Trigonal ZnSiBi2 from first principles

This crystal was modelled from ZnSiSb2 (P3m1; itself made from GaN by substitution) by replacing Sb by Bi.

We optimised the atoms and lattice with plane-wave PBE in VASP, keeping the symmetry. For comparison we relaxed it with the machine-learned potential PET-MAD-S 1.6.

Computing times, on virtual CPUs of a shared server
Method | k-points | One run
PBE (VASP) | 11×11×6 | 2.5 min on 1 CPU
LAK (VASP) | 11×11×6 | 5.1 min on 4 CPUs
PET-MAD-S 1.6 | n/a | under 1 s on 1 CPU
One run is the wall time to compute the 4-atom cell from scratch, at fixed geometry with those k-points, plus any analysis of its bands, orbitals and charges, which differs between methods.

The density of states is a broadened average over interpolated bands, and can be 20% or more from the value at the Fermi level itself. The Fermi velocity is from interpolated bands, which at times puts it 10 to 20% too low.

{"space_group": "P3m1 (No. 156)", "abc_angstrom": [4.497, 4.497, 7.305], "angles": [90, 90, 120], "sites": [["Si", "1b", 0.3333, 0.6667, 0.5201], ["Zn", "1a", 0, 0, 0.973], ["Bi", "1b", 0.3333, 0.6667, 0.8895], ["Bi", "1a", 0, 0, 0.3675]]}

At 0 K, PET-MAD-S 1.6 finds no imaginary vibration in a supercell of 16 atoms. In PBE it is unstable against its elements.

Property | PBE | PET-MAD-S 1.6
Formation energy (eV/atom) | 0.273 | 0.224
Volume per atom (Å³) | 31.98 | 31.10
Bulk modulus (GPa) | n/a | 42
Density of states at E_F (states/eV per atom) | 0.34 | n/a
Mean Fermi velocity (10⁵ m/s) | 4.0 | n/a

It has no band gap in PBE.